Relaxed structures: AgC2N3

In AgC2N3, every Ag atom was replaced by Na, Cu or Au. Each began in the structure of AgC2N3, and the atoms and the lattice relaxed within its symmetry.

AgC2N3 (Pnma), relaxed in PBEsol (Quantum ESPRESSO):
{"group": "Pnma", "cell": {"a": 15.842, "b": 3.553, "c": 6.47}, "sites": [["Ag", "4c", 0.0747, 0.25, 0.1138], ["C", "4c", 0.0928, 0.75, 0.615], ["C", "4c", 0.2319, 0.75, 0.5022], ["N", "4c", 0.0337, 0.75, 0.7249], ["N", "4c", 0.1515, 0.75, 0.4788], ["N", "4c", 0.1938, 0.25, 0]]}

NaC2N3 (Pnma), relaxed in r2SCAN (VASP):
{"group": "Pnma", "cell": {"a": 16.55, "b": 3.734, "c": 5.256}, "sites": [["C", "4c", 0.0908, 0.75, 0.5885], ["C", "4c", 0.2139, 0.75, 0.3952], ["N", "4c", 0.0447, 0.75, 0.7591], ["N", "4c", 0.1347, 0.75, 0.3848], ["N", "4c", 0.2157, 0.25, 0.8801], ["Na", "4c", 0.087, 0.25, 0.0541]]}

NaC2N3 (Pnma), relaxed in PBEsol (Quantum ESPRESSO):
{"group": "Pnma", "cell": {"a": 16.648, "b": 3.848, "c": 5.241}, "sites": [["C", "4c", 0.0919, 0.75, 0.5923], ["C", "4c", 0.2149, 0.75, 0.3962], ["N", "4c", 0.0451, 0.75, 0.7623], ["N", "4c", 0.1363, 0.75, 0.39], ["N", "4c", 0.2148, 0.25, 0.8775], ["Na", "4c", 0.087, 0.25, 0.0545]]}

CuC2N3 (Pnma), relaxed in PBEsol (Quantum ESPRESSO):
{"group": "Pnma", "cell": {"a": 15.065, "b": 3.495, "c": 6.305}, "sites": [["C", "4c", 0.0938, 0.75, 0.6259], ["C", "4c", 0.2408, 0.75, 0.516], ["Cu", "4c", 0.0673, 0.25, 0.1056], ["N", "4c", 0.0308, 0.75, 0.7369], ["N", "4c", 0.1566, 0.75, 0.4901], ["N", "4c", 0.1809, 0.25, 0.0174]]}

AuC2N3 (Cmcm), relaxed in r2SCAN (VASP):
{"group": "Cmcm", "cell": {"a": 3.466, "b": 5.934, "c": 16.722}, "sites": [["Au", "4a", 0, 0, 0], ["C", "8f", 0, 0.128, 0.1809], ["N", "4c", 0, 0.2219, 0.25], ["N", "8f", 0, 0.0691, 0.1144]]}

AuC2N3 (Cmcm), relaxed in PBEsol (Quantum ESPRESSO):
{"group": "Cmcm", "cell": {"a": 3.48, "b": 5.854, "c": 16.806}, "sites": [["Au", "4a", 0, 0, 0], ["C", "8f", 0, 0.1177, 0.1806], ["N", "4c", 0, 0.2082, 0.25], ["N", "8f", 0, 0.0616, 0.1136]]}

NaC2N3 (Pnma), held on the lattice of AgC2N3, relaxed in r2SCAN (VASP):
{"group": "Pnma", "cell": {"a": 16.071, "b": 3.503, "c": 6.205}, "sites": [["C", "4c", 0.0865, 0.75, 0.6253], ["C", "4c", 0.2082, 0.75, 0.4469], ["N", "4c", 0.0459, 0.75, 0.7832], ["N", "4c", 0.1267, 0.75, 0.4444], ["N", "4c", 0.2195, 0.25, 0.9303], ["Na", "4c", 0.0884, 0.25, 0.0678]]}

NaC2N3 (Pnma), held on the lattice of AgC2N3, relaxed in PBEsol (Quantum ESPRESSO):
{"group": "Pnma", "cell": {"a": 15.83, "b": 3.556, "c": 6.465}, "sites": [["C", "4c", 0.0843, 0.75, 0.6418], ["C", "4c", 0.2054, 0.75, 0.451], ["N", "4c", 0.0432, 0.75, 0.7949], ["N", "4c", 0.1235, 0.75, 0.4678], ["N", "4c", 0.2218, 0.25, 0.9155], ["Na", "4c", 0.0886, 0.25, 0.0427]]}
